Relaxed structures: KBiZr2O6

In KBiZr2O6, every K atom was replaced by Li, Na, Rb or Cs. Each began in the structure of KBiZr2O6, and the atoms and the lattice relaxed within its symmetry.

NaBiZr2O6 (P4/mmm), unstable to distortion according to a learned potential, relaxed in PBE (Quantum ESPRESSO):
{"group": "P4/mmm", "cell": {"a": 4.127, "c": 8.331}, "sites": [["Bi", "1c", 0.5, 0.5, 0], ["Na", "1d", 0.5, 0.5, 0.5], ["O", "1a", 0, 0, 0], ["O", "1b", 0, 0, 0.5], ["O", "4i", 0, 0.5, 0.219], ["Zr", "2g", 0, 0, 0.252]]}

CsBiZr2O6 (P4/mmm), unstable to distortion according to a learned potential, relaxed in PBE (Quantum ESPRESSO):
{"group": "P4/mmm", "cell": {"a": 4.215, "c": 8.346}, "sites": [["Bi", "1c", 0.5, 0.5, 0], ["Cs", "1d", 0.5, 0.5, 0.5], ["O", "1a", 0, 0, 0], ["O", "1b", 0, 0, 0.5], ["O", "4i", 0, 0.5, 0.2119], ["Zr", "2g", 0, 0, 0.2461]]}

RbBiZr2O6 (P4/mmm), held on the lattice of KBiZr2O6, relaxed in PBE (Quantum ESPRESSO):
{"group": "P4/mmm", "cell": {"a": 4.156, "c": 8.327}, "sites": [["Bi", "1c", 0.5, 0.5, 0], ["O", "1a", 0, 0, 0], ["O", "1b", 0, 0, 0.5], ["O", "4i", 0, 0.5, 0.2156], ["Rb", "1d", 0.5, 0.5, 0.5], ["Zr", "2g", 0, 0, 0.2492]]}
